Crystal record: LiSc2FeO6 (R-3)

LiSc2FeO6 was derived from LiLa2FeO6 (R-3) by replacing La by Sc.

Our DFT code relaxed the cell in HSE06, with our DFT code's soft PAW datasets, plane waves to 420 eV, Gaussian smearing of 0.02 eV. That geometry also served for PBEsol+SOC (VASP). A copy was also relaxed with r2SCAN (our DFT code).

Computing times, on virtual CPUs of a shared AMD EPYC server
Method | k-points | One run
HSE06 (our DFT code) | 6×6×6 | 2.4 min on 4 CPUs
r2SCAN (our DFT code) | 6×6×6 | 56 s on 1 CPU
PBEsol+SOC (VASP) | 6×6×6 | not given
r2SCAN+rVV10 (our DFT code) | 6×6×6 | 40 s on 1 CPU
TASK (VASP) | 6×6×6 | not given
HISS (our DFT code) | 3×3×3 | 58 s on 1 CPU
PBEsol+DMFT (w2dynamics) | 8×8×8 | not given
One run is the wall time to compute the 10-atom cell from scratch, at fixed geometry with those k-points, plus any analysis of its bands, orbitals and charges, which differs between methods. Semilocal runs correct the energies, forces and stresses of HISS (our DFT code) for a coarse k-mesh, and a single run's time leaves them out. DMFT's k-points and times are for primitive cells, which can have fewer atoms, and one run covers its bands and all the iterations of its loop.

Bulk LiSc2FeO6 was computed with parallel spins. At its relaxed geometry under PBEsol, the lower of two antiparallel starts ends within 15 meV per magnetic atom, so the true order is left open. That test may not hold for HSE06, which finds much larger moments. A review of the runs doubts the band gap from HISS (our DFT code), as the k-points may have missed a band edge, or a crossing of bands.

The crystal is trigonal (R-3). Its primitive cell in extended XYZ format, in Å:
10
Lattice="2.6224 1.5141 4.3061 -2.6224 1.5141 4.3061 0 -3.0281 4.3061" pbc="T T T"
Li 0 0 0
O -0.829 -1.202 7.568
O 0.829 1.202 5.35
O 1.455 -0.117 7.568
O -1.455 0.117 5.35
O -0.626 1.318 7.568
O 0.626 -1.318 5.35
Fe 0 0 6.459
Sc 0 0 3.672
Sc 0 0 9.246

Li has 6 O at 2.10 Å; Sc has 6 O at 2.05 to 2.22 Å; Fe has 6 O at 1.83 Å.

Property | Method and value
Band gap (eV) | HSE06 gives 2.74, r2SCAN gives 1.37, PBEsol+SOC gives 0.80
Formation energy (eV/atom) | HSE06 gives −2.420, r2SCAN gives −2.616
Spin moment per atom (μB) | HSE06 gives 0.30, r2SCAN gives 0.30, PBEsol+SOC gives 0.30
Volume per atom (Å³) | HSE06 gives 10.26, r2SCAN gives 10.15
Harmonic-mean electron mass (m_e) | HSE06 gives 1.640, r2SCAN gives 2.059

Dynamical mean-field theory (PBEsol+DMFT in w2dynamics; U = 7.2 eV and J = 0.82 eV on Fe d; a static U of 8 eV on O p) describes the paramagnet at 600 K. Such results depend on U and J, and a gap is typically 0.6 eV off. The paramagnet is an insulator, whose states are 16% Fe d just below the gap and 83% just above. It has a gap of about 1.8 eV and unscreened d moments of up to 2.8 μB.

At 0 K, PBEsol in our DFT code finds no imaginary vibration at the zone centre.